Mn6SSeTe4 (P3m1)

Mn6SSeTe4 was modelled from Cd6SSeTe4 (P3m1; itself made from CdTe by substitution) by replacing Cd by Mn.

VASP relaxed the cell in r2SCAN, with PBE PAW potentials (S, Mn_pv, Se, Te), a 500 eV cutoff, Gaussian smearing of 0.1 eV. That geometry also served for the hybrid HSE06 (VASP). A copy was also relaxed with PBEsol (VASP).

Computing times, on virtual CPUs of a shared Intel Xeon server
Method | k-points | One run
r2SCAN (VASP) | 8×8×2 | 9.2 min on 16 CPUs
PBEsol (VASP) | 8×8×2 | 7.2 min on 12 CPUs
MS0 (VASP) | 8×8×2 | 26 min on 12 CPUs
HSE06 (VASP) | 5×5×1 | 27 min on 16 CPUs
One run is the wall time to compute the 12-atom cell from scratch, at fixed geometry with those k-points, plus any analysis of its bands, orbitals and charges, which differs between methods.

Spin-orbit coupling is left out of the properties listed below, though the crystal holds Te. The formation energy's elemental references include antiferromagnetic fcc Mn and the S8 molecule. The density of states is a broadened average over interpolated bands, and can be 20% or more from the value at the Fermi level itself. The spins were started parallel, and another order may lie lower.

The crystal is trigonal (P3m1). Its primitive cell in extended XYZ format, in Å:
12
Lattice="4.377 0 0 -2.1885 3.7906 0 0 0 21.3395" pbc="T T T"
S 0 2.527 17.134
Se 2.188 1.264 20.214
Mn 0 2.527 20.885
Mn 2.188 1.264 3.352
Mn 0 2.527 7.139
Mn 2.188 1.264 10.927
Mn 0 2.527 14.718
Mn 2.188 1.264 17.645
Te 0 2.527 2.326
Te 2.188 1.264 6.114
Te 0 2.527 9.901
Te 2.188 1.264 13.689

Property | Method and value
Band gap (eV) | r2SCAN gives 0.53, HSE06 gives 1.31, PBEsol gives 0.00
Formation energy (eV/atom) | r2SCAN gives −0.663, PBEsol gives 0.031
Spin moment per atom (μB) | r2SCAN gives 2.50, HSE06 gives 2.50, PBEsol gives 2.45
Volume per atom (Å³) | r2SCAN gives 29.50, PBEsol gives 27.70
Density of states within 0.4 eV of E_F (states/eV per atom) | PBEsol gives 0.75

In r2SCAN the valence edge is mainly Te p and Mn d; the conduction edge is mainly Mn d.

At 0 K, the machine-learned potential MACE-MPA-0 finds no imaginary vibration in a supercell of 48 atoms.